Relaxed structures: Nb6Cr7

Films of Nb6Cr7 with (10-11) faces were cut to different thicknesses. Each has the bulk's composition, and bare surfaces. The in-plane lattice was held at the bulk's, and all atoms relaxed.

The (10-11) surface of Nb6Cr7 (R-3m), 4.2 Å film, relaxed in r2SCAN:
13
Lattice="9.5927 0.0063 0 -1.2538 4.7353 0 0 0 16.7708" pbc="T T F"
Nb 4.704 3.779 6.663
Cr 6.827 1.808 6.941
Nb 7.685 4.568 7.123
Nb 4.034 1.068 7.749
Cr 1.272 1.563 8.213
Cr 0.625 4.006 8.213
Cr 8.337 2.208 8.385
Cr 6.457 0.403 8.558
Cr 5.81 2.845 8.558
Nb 3.048 3.341 9.022
Nb 7.736 4.582 9.648
Cr 0.255 2.601 9.83
Nb 2.378 0.63 10.108

The (10-11) surface of Nb6Cr7 (R-3m), 4.2 Å film, relaxed in PBEsol:
13
Lattice="9.5081 -0.0005 0 -1.2461 4.7062 0 0 0 16.7708" pbc="T T F"
Nb 4.656 3.751 6.713
Cr 6.753 1.788 6.969
Nb 7.598 4.53 7.129
Nb 4.019 1.064 7.752
Cr 1.259 1.554 8.153
Cr 0.617 3.979 8.153
Cr 8.262 2.188 8.385
Cr 6.399 0.397 8.618
Cr 5.757 2.822 8.618
Nb 2.997 3.312 9.019
Nb 7.68 4.551 9.642
Cr 0.263 2.588 9.801
Nb 2.36 0.625 10.058

The (10-11) surface of Nb6Cr7 (R-3m), 8.3 Å film, relaxed in r2SCAN:
26
Lattice="9.5927 0.0063 0 -1.2538 4.7353 0 0 0 20.9371" pbc="T T F"
Nb 4.616 3.756 6.808
Cr 6.782 1.796 6.972
Nb 7.563 4.536 7.033
Nb 4.1 1.086 7.739
Cr 1.24 1.373 7.935
Cr 0.503 4.156 7.935
Cr 8.44 2.235 8.312
Cr 6.656 0.472 8.799
Cr 6.017 2.883 8.799
Nb 3.177 3.375 9.12
Nb 7.93 4.633 9.862
Cr 0.451 2.653 10.036
Nb 2.271 0.601 10.267
Nb 4.81 1.273 10.67
Cr 5.375 3.957 10.901
Nb 7.489 1.983 11.075
Nb 2.649 3.235 11.817
Cr 0.424 1.402 12.138
Cr -0.191 3.727 12.138
Cr 6.979 4.382 12.626
Cr 5.841 0.502 13.002
Cr 5.324 2.454 13.002
Nb 2.98 0.789 13.199
Nb 7.856 2.08 13.904
Cr 0.298 0.079 13.965
Nb 1.211 2.854 14.129

The (10-11) surface of Nb6Cr7 (R-3m), 8.3 Å film, relaxed in PBEsol:
26
Lattice="9.5081 -0.0005 0 -1.2461 4.7062 0 0 0 20.9371" pbc="T T F"
Nb 4.577 3.73 6.836
Cr 6.718 1.779 6.987
Nb 7.512 4.507 7.073
Nb 4.051 1.073 7.754
Cr 1.232 1.412 7.949
Cr 0.523 4.089 7.949
Cr 8.365 2.215 8.331
Cr 6.594 0.46 8.815
Cr 5.958 2.863 8.815
Nb 3.133 3.348 9.119
Nb 7.864 4.6 9.862
Cr 0.454 2.638 10.041
Nb 2.254 0.597 10.269
Nb 4.762 1.261 10.668
Cr 5.316 3.926 10.896
Nb 7.415 1.963 11.075
Nb 2.637 3.216 11.818
Cr 0.422 1.397 12.122
Cr -0.188 3.701 12.122
Cr 6.913 4.349 12.606
Cr 5.784 0.446 12.988
Cr 5.247 2.475 12.988
Nb 2.965 0.785 13.184
Nb 7.766 2.056 13.865
Cr 0.298 0.079 13.95
Nb 1.193 2.834 14.101

The (10-11) surface of Nb6Cr7 (R-3m), 12.5 Å film, relaxed in r2SCAN:
39
Lattice="9.5927 0.0063 0 -1.2538 4.7353 0 0 0 25.1034" pbc="T T F"
Nb 4.639 3.762 6.763
Cr 6.792 1.798 6.947
Nb 7.588 4.543 7.011
Nb 4.1 1.086 7.703
Cr 1.244 1.4 7.941
Cr 0.52 4.134 7.941
Cr 8.442 2.235 8.291
Cr 6.669 0.479 8.778
Cr 6.033 2.884 8.778
Nb 3.206 3.382 9.08
Nb 7.954 4.64 9.834
Cr 0.47 2.658 10.062
Nb 2.298 0.608 10.246
Nb 4.809 1.273 10.648
Cr 5.381 3.958 10.861
Nb 7.476 1.979 11.07
Nb 2.683 3.244 11.837
Cr 0.461 1.408 12.137
Cr -0.157 3.74 12.137
Cr 7.082 4.409 12.552
Cr 5.982 0.336 12.966
Cr 5.364 2.668 12.966
Nb 3.142 0.832 13.267
Nb 7.941 2.103 14.033
Cr 0.444 0.118 14.243
Nb 1.015 2.802 14.455
Nb 3.527 3.467 14.858
Cr 5.355 1.418 15.041
Nb 6.21 4.178 15.27
Nb 2.619 0.693 16.024
Cr -0.208 1.192 16.326
Cr -0.845 3.597 16.326
Cr 6.976 1.847 16.812
Cr 4.581 2.676 17.162
Cr 4.051 4.677 17.162
Nb 1.724 2.99 17.4
Nb 6.576 4.275 18.093
Cr 8.626 2.284 18.157
Nb 1.186 0.314 18.34

The (10-11) surface of Nb6Cr7 (R-3m), 12.5 Å film, relaxed in PBEsol:
39
Lattice="9.5081 -0.0005 0 -1.2461 4.7062 0 0 0 25.1034" pbc="T T F"
Nb 4.59 3.733 6.809
Cr 6.709 1.776 6.975
Nb 7.538 4.514 7.068
Nb 4.032 1.067 7.735
Cr 1.228 1.5 7.973
Cr 0.563 4.01 7.973
Cr 8.368 2.216 8.325
Cr 6.604 0.468 8.805
Cr 5.97 2.862 8.805
Nb 3.154 3.353 9.101
Nb 7.891 4.607 9.84
Cr 0.482 2.646 10.081
Nb 2.277 0.603 10.253
Nb 4.763 1.261 10.652
Cr 5.327 3.929 10.865
Nb 7.411 1.962 11.08
Nb 2.648 3.219 11.847
Cr 0.461 1.397 12.144
Cr -0.154 3.72 12.144
Cr 7.016 4.376 12.552
Cr 5.924 0.326 12.96
Cr 5.309 2.649 12.96
Nb 3.122 0.827 13.257
Nb 7.867 2.083 14.023
Cr 0.443 0.117 14.238
Nb 1.007 2.785 14.451
Nb 3.493 3.443 14.85
Cr 5.288 1.4 15.022
Nb 6.141 4.144 15.263
Nb 2.617 0.693 16.002
Cr -0.2 1.184 16.299
Cr -0.834 3.578 16.299
Cr 6.911 1.83 16.779
Cr 5.207 0.036 17.131
Cr 4.542 2.546 17.131
Nb 1.739 2.978 17.368
Nb 6.495 4.238 18.036
Cr 8.569 2.269 18.128
Nb 1.18 0.312 18.295
